Ga5Al2N7 (Imm2)

The starting structure is that of GaN (F-43m), with 2/7 of the Ga replaced by Al in one ordered arrangement.

The geometry is from r2SCAN (our DFT code, 500 eV cutoff) under symmetry constraints. Values from PBEsol (our DFT code) and the machine-learned potential PET-OMat-S follow a separate relaxation.

Computing times, on virtual CPUs of a shared AMD EPYC server
Method | k-points | One run
r2SCAN (our DFT code) | 8×8×8 | 2.3 min on 1 CPU
r2SCAN (VASP) | 8×8×8 | not given
PBEsol (our DFT code) | 8×8×8 | 94 s on 1 CPU
r2SCAN+SOC (our DFT code) | 8×8×8 | 2.6 min on 4 CPUs
HISS (our DFT code) | 4×4×4 | 72 s on 2 CPUs
HSE06 (our DFT code) | 4×4×4 | 66 s on 2 CPUs
G0W0@r2SCAN (VASP) | 3×3×3 | not given
evGW0@r2SCAN (VASP) | 3×3×3 | not given
PET-OMat-S | n/a | under 1 s on 1 CPU
One run is the wall time to compute the 14-atom cell from scratch, at fixed geometry with those k-points, plus any analysis of its bands, orbitals and charges, which differs between methods. Semilocal runs correct the energies, forces and stresses of HISS (our DFT code) and HSE06 (our DFT code) for a coarse k-mesh, and a single run's time leaves them out.

The hardness isn't simulated, but is estimated as 0.151 times the shear modulus, by Teter's empirical rule. In tests on known covalent crystals, that was typically within 20% of the measured hardness, and at times 50% off. It leaves out the hardening of real samples by alloying, dopants and other defects.

Formation energy (eV/atom): r2SCAN gives −0.920, PBEsol gives −0.828, PET-OMat-S gives −0.778
Mean static permittivity: PBEsol gives 9.9
Bulk modulus (GPa): PBEsol gives 192, PET-OMat-S gives 173
Vickers hardness estimate (GPa): PBEsol gives 16.5, PET-OMat-S gives 16.9
Mean electronic permittivity: PBEsol gives 5.53
Shear modulus (GPa): PBEsol gives 109, PET-OMat-S gives 112

At 0 K, PBEsol finds no imaginary vibration at the zone centre.

data_Ga5Al2N7
_symmetry_space_group_name_H-M 'Imm2'
_symmetry_Int_Tables_number 44
_cell_length_a 3.154
_cell_length_b 22.089
_cell_length_c 4.46
_cell_angle_alpha 90
_cell_angle_beta 90
_cell_angle_gamma 90
loop_
_atom_site_label
_atom_site_fract_x
_atom_site_fract_y
_atom_site_fract_z
N1 0 0.2834 0.2603
N2 0 0.1455 0.2441
N3 0 0.4277 0.2468
N4 0 0 0.2469
Al1 0 0.2154 0.0005
Ga1 0 0.3552 0.0004
Ga2 0 0.0724 0.9998
Ga3 0.5 0 0.4992